Relaxed structures: Pt

One point defect at a time was put into pure Pt: Pt vacancy; O interstitial. The perfect cell has 27 atoms. Its lattice was held, and the atoms relaxed.

A neutral O interstitial in Pt (Fm-3m), 27-atom cell, relaxed in PBEsol (Quantum ESPRESSO):
{"group": "F-43m", "cell": {"a": 11.737}, "sites": [["O", "4b", 0, 0, 0.5], ["Pt", "4c", 0.25, 0.25, 0.25], ["Pt", "16e", 0.0828, 0.0828, 0.9172], ["Pt", "16e", 0.0952, 0.0952, 0.5952], ["Pt", "24g", 0.0836, 0.25, 0.75], ["Pt", "48h", 0.0832, 0.0832, 0.2502]]}
